Relaxed structures: SiO2

In SiO2, one O atom in 24 (site 2 of 2) was replaced by N, F or S. All runs used one cell of 36 atoms, in which the atoms and the lattice relaxed.

N substituting for O (site 2 of 2) in SiO2 (P6322), 1 in 24, spin-polarized, relaxed in PBE:
{"group": "P321", "cell": {"a": 8.837, "c": 8.682}, "sites": [["N", "1b", 0, 0, 0.5], ["O", "2d", "1/3", "2/3", 0.5015], ["O", "3e", 0, 0.6545, 0], ["O", "6g", 0.0543, 0.8609, 0.2397], ["O", "6g", 0.1393, 0.6122, 0.2537], ["O", "6g", 0.194, 0.7215, 0.7497], ["Si", "2c", 0, 0, 0.3057], ["Si", "2d", "1/3", "2/3", 0.3156], ["Si", "2d", "1/3", "2/3", 0.6874], ["Si", "6g", 0.0001, 0.664, 0.8141]]}

S substituting for O (site 2 of 2) in SiO2 (P6322), 1 in 24, relaxed in PBE:
{"group": "P321", "cell": {"a": 8.811, "c": 8.841}, "sites": [["O", "2d", "1/3", "2/3", 0.9929], ["O", "3f", 0, 0.3881, 0.5], ["O", "6g", 0.0512, 0.1927, 0.301], ["O", "6g", 0.1401, 0.5224, 0.2352], ["O", "6g", 0.1943, 0.4715, 0.749], ["S", "1a", 0, 0, 0], ["Si", "2c", 0, 0, 0.2382], ["Si", "2d", "1/3", "2/3", 0.1753], ["Si", "2d", "1/3", "2/3", 0.8106], ["Si", "6g", 0.0006, 0.3457, 0.6786]]}
